Relaxed structures: GaAl2P3

A uniaxial stress strained GaAl2P3 along [100]. Positive strain is tensile. Indices refer to the conventional cell of the ordered crystal (Cc). On the cubic axes of the simpler crystal in which Al and Ga aren't told apart, [100] is of the type <211>. The atoms and the rest of the lattice relaxed, so that the only stress is the imposed one.

GaAl2P3 (Cc), relaxed in LDA (GPAW):
{"group": "Cc", "cell": {"a": 6.658, "b": 11.531, "c": 6.659, "beta": 109.48}, "sites": [["Al", "4a", 0.0001, 0.25, 0.5002], ["Al", "4a", 0.0008, 0.4167, 0.0003], ["Ga", "4a", 0.0004, 0.0832, 0.0004], ["P", "4a", 0.1244, 0.4166, 0.3748], ["P", "4a", 0.1256, 0.2503, 0.8748], ["P", "4a", 0.1262, 0.0838, 0.376]]}

GaAl2P3 (Cc), relaxed in r2SCAN+D3(BJ) (VASP):
{"group": "Cc", "cell": {"a": 6.665, "b": 11.545, "c": 6.667, "beta": 109.47}, "sites": [["Al", "4a", 0.4991, 0.0834, 0.5001], ["Al", "4a", 0.4999, 0.2501, 0], ["Ga", "4a", 0.4997, 0.4169, 0.499], ["P", "4a", 0.3743, 0.4167, 0.1243], ["P", "4a", 0.3747, 0.0834, 0.1251], ["P", "4a", 0.3748, 0.2503, 0.6251]]}

GaAl2P3 (Cc), -2% uniaxial strain along [100], relaxed in HSE06 (VASP):
{"group": "Cc", "cell": {"a": 6.563, "b": 11.676, "c": 6.683, "beta": 108.62}, "sites": [["Al", "4a", 0.0015, 0.2499, 0.5009], ["Al", "4a", 0.002, 0.4166, 0.0009], ["Ga", "4a", 0.0016, 0.0832, 0.0011], ["P", "4a", 0.1236, 0.4166, 0.3745], ["P", "4a", 0.1242, 0.25, 0.8742], ["P", "4a", 0.1245, 0.0834, 0.3748]]}

GaAl2P3 (Cc), -2% uniaxial strain along [100], relaxed in PBEsol (VASP):
{"group": "Cc", "cell": {"a": 6.554, "b": 11.665, "c": 6.674, "beta": 108.58}, "sites": [["Al", "4a", 0.0016, 0.2497, 0.5009], ["Al", "4a", 0.0021, 0.4165, 0.001], ["Ga", "4a", 0.0017, 0.0829, 0.0011], ["P", "4a", 0.1237, 0.2493, 0.8746], ["P", "4a", 0.1239, 0.0829, 0.3739], ["P", "4a", 0.1245, 0.4166, 0.3749]]}

GaAl2P3 (Cc), -2% uniaxial strain along [100], relaxed in r2SCAN (VASP):
{"group": "Cc", "cell": {"a": 6.56, "b": 11.671, "c": 6.68, "beta": 108.6}, "sites": [["Al", "4a", 0.0016, 0.2498, 0.501], ["Al", "4a", 0.0021, 0.4166, 0.001], ["Ga", "4a", 0.0014, 0.0831, 0.0009], ["P", "4a", 0.1238, 0.4166, 0.3746], ["P", "4a", 0.1242, 0.2498, 0.8744], ["P", "4a", 0.1244, 0.0833, 0.3745]]}

GaAl2P3 (Cc), -2% uniaxial strain along [100], relaxed in LDA (GPAW):
{"group": "Cc", "cell": {"a": 6.525, "b": 11.614, "c": 6.646, "beta": 108.58}, "sites": [["Al", "4a", 0.0016, 0.2499, 0.501], ["Al", "4a", 0.0023, 0.4166, 0.0011], ["Ga", "4a", 0.0016, 0.0832, 0.0011], ["P", "4a", 0.1228, 0.4166, 0.3742], ["P", "4a", 0.1243, 0.2503, 0.874], ["P", "4a", 0.1249, 0.0837, 0.3752]]}

GaAl2P3 (Cc), -1% uniaxial strain along [100], relaxed in HSE06 (VASP):
{"group": "Cc", "cell": {"a": 6.63, "b": 11.636, "c": 6.691, "beta": 109.07}, "sites": [["Al", "4a", 0.0009, 0.25, 0.5005], ["Al", "4a", 0.0013, 0.4166, 0.0006], ["Ga", "4a", 0.001, 0.0832, 0.0008], ["P", "4a", 0.1244, 0.4166, 0.3748], ["P", "4a", 0.1248, 0.25, 0.8746], ["P", "4a", 0.1251, 0.0834, 0.3752]]}

GaAl2P3 (Cc), -1% uniaxial strain along [100], relaxed in PBEsol (VASP):
{"group": "Cc", "cell": {"a": 6.621, "b": 11.623, "c": 6.681, "beta": 109.04}, "sites": [["Al", "4a", 0.0009, 0.2497, 0.5006], ["Al", "4a", 0.0014, 0.4165, 0.0006], ["Ga", "4a", 0.001, 0.0829, 0.0008], ["P", "4a", 0.1244, 0.2493, 0.875], ["P", "4a", 0.1245, 0.0829, 0.3743], ["P", "4a", 0.1253, 0.4166, 0.3752]]}

GaAl2P3 (Cc), -1% uniaxial strain along [100], relaxed in r2SCAN (VASP):
{"group": "Cc", "cell": {"a": 6.627, "b": 11.631, "c": 6.687, "beta": 109.05}, "sites": [["Al", "4a", 0.0009, 0.2498, 0.5007], ["Al", "4a", 0.0014, 0.4166, 0.0006], ["Ga", "4a", 0.0008, 0.0831, 0.0006], ["P", "4a", 0.1245, 0.4166, 0.3749], ["P", "4a", 0.1248, 0.2498, 0.8748], ["P", "4a", 0.125, 0.0833, 0.3749]]}

GaAl2P3 (Cc), -1% uniaxial strain along [100], relaxed in LDA (GPAW):
{"group": "Cc", "cell": {"a": 6.592, "b": 11.572, "c": 6.653, "beta": 109.04}, "sites": [["Al", "4a", 0.0008, 0.25, 0.5006], ["Al", "4a", 0.0015, 0.4166, 0.0007], ["Ga", "4a", 0.001, 0.0832, 0.0007], ["P", "4a", 0.1236, 0.4166, 0.3745], ["P", "4a", 0.125, 0.2503, 0.8744], ["P", "4a", 0.1256, 0.0837, 0.3756]]}

GaAl2P3 (Cc), +1% uniaxial strain along [100], relaxed in HSE06 (VASP):
{"group": "Cc", "cell": {"a": 6.764, "b": 11.563, "c": 6.702, "beta": 109.9}, "sites": [["Al", "4a", 0, 0.4167, 0.9998], ["Al", "4a", 0.4996, 0.25, 0.9998], ["Ga", "4a", 0.4999, 0.4168, 0.5001], ["P", "4a", 0.1257, 0.4166, 0.3754], ["P", "4a", 0.126, 0.2501, 0.8754], ["P", "4a", 0.1263, 0.0835, 0.376]]}

GaAl2P3 (Cc), +1% uniaxial strain along [100], relaxed in PBEsol (VASP):
{"group": "Cc", "cell": {"a": 6.755, "b": 11.546, "c": 6.693, "beta": 109.9}, "sites": [["Al", "4a", 0.0001, 0.4166, 0.9998], ["Al", "4a", 0.4995, 0.2501, 0.9998], ["Ga", "4a", 0.4999, 0.417, 0.5001], ["P", "4a", 0.1256, 0.2495, 0.8757], ["P", "4a", 0.1257, 0.083, 0.3752], ["P", "4a", 0.1268, 0.4166, 0.3759]]}

GaAl2P3 (Cc), +1% uniaxial strain along [100], relaxed in r2SCAN (VASP):
{"group": "Cc", "cell": {"a": 6.761, "b": 11.559, "c": 6.7, "beta": 109.9}, "sites": [["Al", "4a", 0.0001, 0.4167, 0], ["Al", "4a", 0.4996, 0.2501, 0.9999], ["Ga", "4a", 0.4999, 0.4169, 0.4999], ["P", "4a", 0.1259, 0.25, 0.8755], ["P", "4a", 0.1259, 0.4166, 0.3755], ["P", "4a", 0.1261, 0.0834, 0.3757]]}

GaAl2P3 (Cc), +1% uniaxial strain along [100], relaxed in LDA (GPAW):
{"group": "Cc", "cell": {"a": 6.725, "b": 11.494, "c": 6.664, "beta": 109.91}, "sites": [["Al", "4a", 0.0002, 0.4167, 0.9999], ["Al", "4a", 0.4995, 0.2499, 0.9998], ["Ga", "4a", 0.4998, 0.4168, 0.5], ["P", "4a", 0.1252, 0.4166, 0.3752], ["P", "4a", 0.1261, 0.2504, 0.8752], ["P", "4a", 0.1268, 0.0838, 0.3765]]}

GaAl2P3 (Cc), +2% uniaxial strain along [100], relaxed in HSE06 (VASP):
{"group": "Cc", "cell": {"a": 6.831, "b": 11.53, "c": 6.707, "beta": 110.3}, "sites": [["Al", "4a", 0.499, 0.2499, 0.9994], ["Al", "4a", 0.4995, 0.0833, 0.4995], ["Ga", "4a", 0.4994, 0.4168, 0.4997], ["P", "4a", 0.1263, 0.4166, 0.3757], ["P", "4a", 0.1265, 0.2502, 0.8757], ["P", "4a", 0.1268, 0.0836, 0.3765]]}

GaAl2P3 (Cc), +2% uniaxial strain along [100], relaxed in PBEsol (VASP):
{"group": "Cc", "cell": {"a": 6.822, "b": 11.511, "c": 6.698, "beta": 110.31}, "sites": [["Al", "4a", 0.4988, 0.2501, 0.9993], ["Al", "4a", 0.4994, 0.0833, 0.4994], ["Ga", "4a", 0.4994, 0.417, 0.4997], ["P", "4a", 0.1261, 0.2495, 0.8761], ["P", "4a", 0.1263, 0.0831, 0.3757], ["P", "4a", 0.1274, 0.4166, 0.3762]]}

GaAl2P3 (Cc), +2% uniaxial strain along [100], relaxed in r2SCAN (VASP):
{"group": "Cc", "cell": {"a": 6.828, "b": 11.526, "c": 6.706, "beta": 110.3}, "sites": [["Al", "4a", 0.499, 0.25, 0.9995], ["Al", "4a", 0.4996, 0.0833, 0.4996], ["Ga", "4a", 0.4995, 0.4169, 0.4996], ["P", "4a", 0.1263, 0.25, 0.8758], ["P", "4a", 0.1265, 0.4166, 0.3759], ["P", "4a", 0.1267, 0.0835, 0.3762]]}

GaAl2P3 (Cc), +2% uniaxial strain along [100], relaxed in LDA (GPAW):
{"group": "Cc", "cell": {"a": 6.792, "b": 11.458, "c": 6.669, "beta": 110.32}, "sites": [["Al", "4a", 0.4988, 0.2499, 0.9994], ["Al", "4a", 0.4996, 0.0833, 0.4994], ["Ga", "4a", 0.4992, 0.4168, 0.4996], ["P", "4a", 0.1259, 0.4166, 0.3755], ["P", "4a", 0.1267, 0.2504, 0.8756], ["P", "4a", 0.1273, 0.0838, 0.377]]}

GaAl2P3 (Cc), +2% uniaxial strain along [100], relaxed in r2SCAN+D3(BJ) (VASP):
{"group": "Cc", "cell": {"a": 6.799, "b": 11.477, "c": 6.678, "beta": 110.32}, "sites": [["Al", "4a", 0.4987, 0.2499, 0.9993], ["Al", "4a", 0.4996, 0.0833, 0.4996], ["Ga", "4a", 0.4997, 0.417, 0.4996], ["P", "4a", 0.1262, 0.2499, 0.8758], ["P", "4a", 0.1266, 0.4167, 0.376], ["P", "4a", 0.1267, 0.0835, 0.3762]]}

GaAl2P3 (Cc), +2% uniaxial strain along [100], other dimensions held, relaxed in HSE06 (VASP):
{"group": "Cc", "cell": {"a": 6.831, "b": 11.601, "c": 6.713, "beta": 109.85}, "sites": [["Al", "4a", 0.4991, 0.25, 0.9995], ["Al", "4a", 0.4996, 0.0833, 0.4996], ["Ga", "4a", 0.4995, 0.4168, 0.4998], ["P", "4a", 0.1261, 0.4166, 0.3757], ["P", "4a", 0.1264, 0.2502, 0.8756], ["P", "4a", 0.1267, 0.0836, 0.3764]]}

GaAl2P3 (Cc), +2% uniaxial strain along [100], other dimensions held, relaxed in PBEsol (VASP):
{"group": "Cc", "cell": {"a": 6.822, "b": 11.583, "c": 6.703, "beta": 109.83}, "sites": [["Al", "4a", 0.4989, 0.2501, 0.9994], ["Al", "4a", 0.4995, 0.0833, 0.4995], ["Ga", "4a", 0.4995, 0.417, 0.4998], ["P", "4a", 0.1261, 0.2495, 0.876], ["P", "4a", 0.1262, 0.0831, 0.3756], ["P", "4a", 0.1273, 0.4166, 0.3762]]}

GaAl2P3 (Cc), +2% uniaxial strain along [100], other dimensions held, relaxed in r2SCAN (VASP):
{"group": "Cc", "cell": {"a": 6.828, "b": 11.594, "c": 6.709, "beta": 109.84}, "sites": [["Al", "4a", 0.499, 0.25, 0.9995], ["Al", "4a", 0.4997, 0.0833, 0.4997], ["Ga", "4a", 0.4996, 0.4169, 0.4997], ["P", "4a", 0.1263, 0.25, 0.8757], ["P", "4a", 0.1264, 0.4166, 0.3759], ["P", "4a", 0.1266, 0.0835, 0.3761]]}

GaAl2P3 (Cc), +2% uniaxial strain along [100], other dimensions held, relaxed in LDA (GPAW):
{"group": "Cc", "cell": {"a": 6.792, "b": 11.532, "c": 6.674, "beta": 109.84}, "sites": [["Al", "4a", 0.4989, 0.2499, 0.9995], ["Al", "4a", 0.4996, 0.0833, 0.4995], ["Ga", "4a", 0.4993, 0.4168, 0.4997], ["P", "4a", 0.1258, 0.4166, 0.3755], ["P", "4a", 0.1266, 0.2504, 0.8755], ["P", "4a", 0.1272, 0.0838, 0.3768]]}
